Relaxed structures: Ga2Al2PSb2As

In Ga2Al2PSb2As, every Ga atom was replaced by B or In. Each began in the structure of Ga2Al2PSb2As, and the atoms and the lattice relaxed within its symmetry.

Ga2Al2PSb2As (C2), relaxed in HSE06 (our DFT code):
{"group": "C2", "cell": {"a": 8.3, "b": 11.664, "c": 5.868, "beta": 134.98}, "sites": [["Al", "4c", 0.217, 0.7477, 0.9737], ["As", "2b", 0, 0.8752, 0.5], ["Ga", "4c", 0.2439, 0.5022, 0.4647], ["P", "2a", 0, 0.6246, 0], ["Sb", "2a", 0, 0.1259, 0], ["Sb", "2b", 0, 0.3745, 0.5]]}

Ga2Al2PSb2As (C2), relaxed in r2SCAN-L (VASP):
{"group": "C2", "cell": {"a": 8.296, "b": 11.657, "c": 5.864, "beta": 134.96}, "sites": [["Al", "4c", 0.2163, 0.7475, 0.9734], ["As", "2b", 0, 0.8747, 0.5], ["Ga", "4c", 0.2437, 0.5024, 0.4641], ["P", "2a", 0, 0.6249, 0], ["Sb", "2a", 0, 0.1261, 0], ["Sb", "2b", 0, 0.3743, 0.5]]}

Ga2Al2PSb2As (C2), relaxed in LDA (CP2K):
{"group": "C2", "cell": {"a": 8.207, "b": 11.539, "c": 5.803, "beta": 134.99}, "sites": [["Al", "4c", 0.2172, 0.2523, 0.4605], ["As", "2b", 0, 0.1246, 0.5], ["Ga", "4c", 0.2436, 0.4977, 0.0225], ["P", "2a", 0, 0.3757, 0], ["Sb", "2a", 0, 0.8742, 0], ["Sb", "2b", 0, 0.6255, 0.5]]}

B2Al2PSb2As (C2), relaxed in PBEsol (our DFT code):
{"group": "C2", "cell": {"a": 7.494, "b": 11.127, "c": 5.295, "beta": 134.59}, "sites": [["Al", "4c", 0.2403, 0.7472, 0.4435], ["As", "2b", 0, 0.3981, 0.5], ["B", "4c", 0.2132, 0.5026, 0.9726], ["P", "2a", 0, 0.5995, 0], ["Sb", "2a", 0, 0.1114, 0], ["Sb", "2b", 0, 0.8914, 0.5]]}

B2Al2PSb2As (C2), relaxed in r2SCAN (our DFT code):
{"group": "C2", "cell": {"a": 7.547, "b": 11.14, "c": 5.335, "beta": 134.64}, "sites": [["Al", "4c", 0.2409, 0.7472, 0.4469], ["As", "2b", 0, 0.3967, 0.5], ["B", "4c", 0.2132, 0.5026, 0.9726], ["P", "2a", 0, 0.6011, 0], ["Sb", "2a", 0, 0.1119, 0], ["Sb", "2b", 0, 0.8907, 0.5]]}

B2Al2PSb2As (C2), relaxed in r2SCAN-L (VASP):
{"group": "C2", "cell": {"a": 7.55, "b": 11.121, "c": 5.338, "beta": 134.65}, "sites": [["Al", "4c", 0.2406, 0.7471, 0.4468], ["As", "2b", 0, 0.3962, 0.5], ["B", "4c", 0.2128, 0.5027, 0.9729], ["P", "2a", 0, 0.6015, 0], ["Sb", "2a", 0, 0.1121, 0], ["Sb", "2b", 0, 0.8905, 0.5]]}

In2Al2PSb2As (C2), relaxed in PBEsol (our DFT code):
{"group": "C2", "cell": {"a": 8.547, "b": 12.042, "c": 6.042, "beta": 134.83}, "sites": [["Al", "4c", 0.2175, 0.7479, 0.9742], ["As", "2b", 0, 0.8651, 0.5], ["In", "4c", 0.2446, 0.5023, 0.4666], ["P", "2a", 0, 0.6346, 0], ["Sb", "2a", 0, 0.1347, 0], ["Sb", "2b", 0, 0.3653, 0.5]]}

In2Al2PSb2As (C2), relaxed in r2SCAN (our DFT code):
{"group": "C2", "cell": {"a": 8.572, "b": 12.11, "c": 6.059, "beta": 134.82}, "sites": [["Al", "4c", 0.2178, 0.748, 0.9743], ["As", "2b", 0, 0.8646, 0.5], ["In", "4c", 0.2447, 0.5022, 0.4667], ["P", "2a", 0, 0.6353, 0], ["Sb", "2a", 0, 0.1345, 0], ["Sb", "2b", 0, 0.3654, 0.5]]}

In2Al2PSb2As (C2), relaxed in LDA (CP2K):
{"group": "C2", "cell": {"a": 8.478, "b": 11.959, "c": 5.995, "beta": 134.85}, "sites": [["Al", "4c", 0.2189, 0.7479, 0.9755], ["As", "2b", 0, 0.8648, 0.5], ["In", "4c", 0.2445, 0.5022, 0.4668], ["P", "2a", 0, 0.635, 0], ["Sb", "2a", 0, 0.1345, 0], ["Sb", "2b", 0, 0.3655, 0.5]]}

In2Al2PSb2As (C2), held on the lattice of Ga2Al2PSb2As, relaxed in HSE06 (our DFT code):
{"group": "C2", "cell": {"a": 8.3, "b": 11.664, "c": 5.868, "beta": 134.98}, "sites": [["Al", "4c", 0.2179, 0.7478, 0.9743], ["As", "2b", 0, 0.8644, 0.5], ["In", "4c", 0.2447, 0.5021, 0.4656], ["P", "2a", 0, 0.6354, 0], ["Sb", "2a", 0, 0.1353, 0], ["Sb", "2b", 0, 0.3651, 0.5]]}

In2Al2PSb2As (C2), held on the lattice of Ga2Al2PSb2As, relaxed in PBEsol (our DFT code):
{"group": "C2", "cell": {"a": 8.275, "b": 11.624, "c": 5.85, "beta": 134.99}, "sites": [["Al", "4c", 0.217, 0.2523, 0.4605], ["As", "2b", 0, 0.1354, 0.5], ["In", "4c", 0.2448, 0.4978, 0.0239], ["P", "2a", 0, 0.365, 0], ["Sb", "2a", 0, 0.8644, 0], ["Sb", "2b", 0, 0.6351, 0.5]]}

In2Al2PSb2As (C2), held on the lattice of Ga2Al2PSb2As, relaxed in r2SCAN (our DFT code):
{"group": "C2", "cell": {"a": 8.297, "b": 11.659, "c": 5.865, "beta": 134.98}, "sites": [["Al", "4c", 0.2176, 0.2522, 0.4614], ["As", "2b", 0, 0.1359, 0.5], ["In", "4c", 0.2448, 0.4979, 0.0243], ["P", "2a", 0, 0.3643, 0], ["Sb", "2a", 0, 0.8647, 0], ["Sb", "2b", 0, 0.635, 0.5]]}

In2Al2PSb2As (C2), held on the lattice of Ga2Al2PSb2As, relaxed in r2SCAN-L (VASP):
{"group": "C2", "cell": {"a": 8.296, "b": 11.657, "c": 5.864, "beta": 134.96}, "sites": [["Al", "4c", 0.2176, 0.7477, 0.9742], ["As", "2b", 0, 0.8634, 0.5], ["In", "4c", 0.2444, 0.5023, 0.4643], ["P", "2a", 0, 0.6365, 0], ["Sb", "2a", 0, 0.1355, 0], ["Sb", "2b", 0, 0.3647, 0.5]]}
